Orthorhombic Bi2Mn4O9 from first principles

The starting structure is that of Bi2Fe4O9 (Pbam), with Fe replaced by Mn.

VASP relaxed the atoms and the lattice in PBE+U, with PBE PAW potentials (O, Mn_pv, Bi), a 520 eV cutoff, Gaussian smearing of 0.05 eV, U = 3.9 eV on Mn d and 3×3×4 k-points along the computed cell's own vectors. r2SCAN was run once at that geometry, with no U, from the same starting spins. The spins are collinear and spin–orbit coupling is left out, so no moment has an orbital part. An atom's moment is the part within a sphere round it, so the atoms' moments needn't add up to the cell's. In a test, such moments on V to Ni lay typically 0.2 to 0.4 μB from measured ordered moments. In a test, a search of spin orders like the one below ended with antiparallel spins for three in four known antiferromagnets, and with parallel ones for seven in eight ferromagnets.

Computing times, on virtual CPUs of a shared Intel Xeon server
Method | k-points | Work | Runs | Total CPU time
PBE+U (VASP) | 3×3×4 | 1 cell of 30 atoms, relaxed | 6 | 6.4 h
r2SCAN (VASP) | 3×3×4 | 1 cell of 30 atoms, fixed geometry | 1 | 1.7 h
A total includes any relaxation, mostly from another method's geometry, and further runs for band edges, spin states, other properties or references, whose cells and meshes can differ.

A machine-learned potential finds that the relaxed structure, once disturbed, distorts and gains about 19 meV per atom or more. In a metal, r2SCAN tends to overstate moments. The PBE+U formation energy is against the pure elements, each relaxed by the same method but with no U on Mn. It includes the fitted corrections of Wang et al. (2021) that the Materials Project uses: −0.687 eV for each O and −1.668 eV for each Mn. In a test on known compounds, such values lay typically 0.05 eV per atom from measured enthalpies, and over 0.18 in one case of ten. It doesn't show whether the crystal is stable against other compounds.

Net spin moment of the 30-atom cell: PBE+U gives 32.00 μB, r2SCAN gives 32.00 μB
Formation energy: PBE+U gives −1.807 eV/atom
Volume: PBE+U gives 14.24 Å³ per atom

In PBE+U the state given has parallel spins, and no gap or one of under 0.1 eV. Its spins started with sizes of 5 μB on Mn. The crystal was first relaxed from a start with parallel spins, and two other patterns of signs were then tried at that geometry. The first state is the one given. The nearest other had antiparallel spins that don't cancel, with a net moment of 22.75 μB for this cell, and lay 73 meV per atom of Mn above it. An order that wasn't tried may lie lower. The relaxation kept the symmetry of the atoms and their starting spins. Any distortions of under 0.02 Å were then averaged out.

The crystal is orthorhombic, Pbam (No. 55), with a = 7.924 Å, b = 8.651 Å, c = 6.232 Å. These and the sites are of the conventional cell, and the computed one has 30 atoms.

Element | Site | Position | Spin moment in PBE+U (μB) | Spin moment in r2SCAN (μB)
O | 2b | 0, 0, 1/2 | −0.11 | 0.00
O | 8i | 0.3670, 0.1908, 0.2383 | −0.04 | 0.01
O | 4h | 0.1267, 0.4082, 1/2 | −0.16 | −0.06
O | 4g | 0.1504, 0.4241, 0 | −0.06 | 0.00
Mn | 4f | 0, 1/2, 0.2527 | 3.78 | 3.59
Mn | 4h | 0.3558, 0.3286, 1/2 | 4.23 | 4.05
Bi | 4g | 0.1715, 0.1677, 0 | 0.06 | 0.07